Monoclinic La2FeCoO6 from first principles

La2FeCoO6 was built from La2FeCoO6 (P-1; itself made from LaCoO3 by substitution) by rearranging the Fe and Co atoms into a pattern of space group C2/m.

How was it computed?
PBEsol: plane-wave DFT (VASP), gave the structure
PET-OMat-S: machine-learned potential, relaxed for itself
LAK: meta-GGA DFT (VASP), at the PBEsol geometry

Computing times, on virtual CPUs of a shared server
Method | k-points | One run
PBEsol (VASP) | 6×6×5 | 10 min on 16 CPUs
LAK (VASP) | 6×6×5 | 1.9 h on 16 CPUs
PET-OMat-S | n/a | under 1 s on 1 CPU
One run is the wall time to compute the 20-atom cell from scratch, at fixed geometry with those k-points, plus any analysis of its bands, orbitals and charges, which differs between methods.

PBEsol often misses the gap of magnetic compounds like this one. The spins were started parallel, and another order may lie lower.

What does the calculation predict?
Property | Method and value
Formation energy (eV/atom) | PBEsol gives −2.452
Spin moment per atom (μB) | PBEsol gives 0.40, LAK gives 0.50
Volume per atom (Å³) | PBEsol gives 11.03, PET-OMat-S gives 11.94
Bulk modulus (GPa) | PET-OMat-S gives 121

It has no band gap in PBEsol, and the states at the Fermi level are mainly Fe d and Co d.

What has been measured?
A sample of this composition has been made, with a cell that fits R-3c (Haripriya et al., 2019).

What is known of its stability?
At 0 K, PET-OMat-S finds it unstable, with imaginary vibration in a supercell of 80 atoms (down to 59i cm⁻¹). In PBEsol another ordering, of space group P-1, lies 14 meV/atom lower.

Where are the atoms?
The crystal is monoclinic, C2/m (No. 12), with a = 7.622 Å, b = 7.585 Å, c = 7.630 Å, β = 90.9°. Its sites are O 8j (0.250, 0.275, 0.252), 4g (0, 0.280, 0), 4h (0, 0.207, 1/2), 4i (0.221, 0, 0.022), 4i (0.292, 0, 0.475); Fe 4e (1/4, 1/4, 0); Co 4f (1/4, 1/4, 1/2); La 4i (0.505, 0, 0.254), 4i (0.002, 0, 0.256).